Ag2Br3Cl (Pm)

The starting structure is a calculated one from the Open Quantum Materials Database.

How was it computed?
Our DFT code relaxed the cell in rVV10, with our DFT code's soft PAW datasets, plane waves to 420 eV, Gaussian smearing of 0.1 eV. A copy was also relaxed with the hybrid HSE06+D3(BJ) (our DFT code) and r2SCAN+D3(BJ) (our DFT code).

Computing times, on virtual CPUs of a shared AMD EPYC server
Method | k-points | One run
rVV10 (our DFT code) | 7×11×7 | 93 s on 1 CPU
r2SCAN+D3(BJ) (our DFT code) | 7×11×7 | 80 s on 1 CPU
HSE06+D3(BJ) (our DFT code) | 6×9×6 | 81 s on 6 CPUs
One run is the wall time to compute the 6-atom cell from scratch, at fixed geometry with those k-points, plus any analysis of its bands, orbitals and charges, which differs between methods.

The formation energy's elemental references include the Br2 molecule. HSE06+D3(BJ) (our DFT code): In tests on layered crystals, this functional made a layer's own lattice about 1% too small, and put the layers about 3% too close. HSE06+D3(BJ) tends to make a metal's bands too wide and its moments too large, so a GGA is often nearer to measurement. The density of states is a broadened average over interpolated bands, and can be 20% or more from the value at the Fermi level itself. The geometry comes from the rVV10 functional, which tends to make lattice constants too large, by up to about 3%.

What does the calculation predict?
Property | Method and value
Formation energy (eV/atom) | rVV10 gives −0.512, HSE06+D3(BJ) gives −0.351, r2SCAN+D3(BJ) gives −0.494
Volume per atom (Å³) | rVV10 gives 27.26, HSE06+D3(BJ) gives 25.73, r2SCAN+D3(BJ) gives 26.61
Bulk modulus (GPa) | rVV10 gives 25, r2SCAN+D3(BJ) gives 22
Density of states at E_F (states/eV per atom) | rVV10 gives 0.69, HSE06+D3(BJ) gives 0.51, r2SCAN+D3(BJ) gives 0.71

It has no band gap in rVV10, and the states at the Fermi level are mainly Br p and Ag d. It has none in HSE06+D3(BJ) either. BEEF-vdW in the program VASP disagrees on the volume per atom, giving 31.30 Å³. Local-orbital LDA in the program SIESTA has no result, as its relaxation didn't settle in 14 steps.

What is known of its stability?
At 0 K, rVV10 finds no imaginary vibration at the zone centre.

Where are the atoms?
The crystal is monoclinic (Pm). Its primitive cell in POSCAR format:
Ag2Br3Cl
1.0
6.8249 0 0.1293
0 3.7864 0
-3.0737 0 6.2704
Cl Br Ag
1 3 2
Direct
0.7492 0.5 0.9964
0.7734 0 0.4933
0.2425 0 0.5083
0.272 0.5 0.998
0.0001 0 0.0004
0.5093 0.5 0.5038